Relaxed structures: GaP

In GaP, a fraction x of the Ga atoms was replaced by B. Every composition used one cell of 8 atoms with 4 of these sites, and the atoms and the lattice relaxed.

Ga3BP4 (P-43m), relaxed in PBE (Quantum ESPRESSO):
{"group": "P-43m", "cell": {"a": 5.27}, "sites": [["B", "1a", 0, 0, 0], ["Ga", "3c", 0, 0.5, 0.5], ["P", "4e", 0.226, 0.226, 0.226]]}

Ga3BP4 (P-43m), relaxed in r2SCAN (GPAW):
{"group": "P-43m", "cell": {"a": 5.251}, "sites": [["B", "1a", 0, 0, 0], ["Ga", "3c", 0, 0.5, 0.5], ["P", "4e", 0.2266, 0.2266, 0.2266]]}

GaB3P4 (P-43m), relaxed in r2SCAN (GPAW):
{"group": "P-43m", "cell": {"a": 4.798}, "sites": [["B", "3d", 0, 0, 0.5], ["Ga", "1b", 0.5, 0.5, 0.5], ["P", "4e", 0.2317, 0.2317, 0.7683]]}
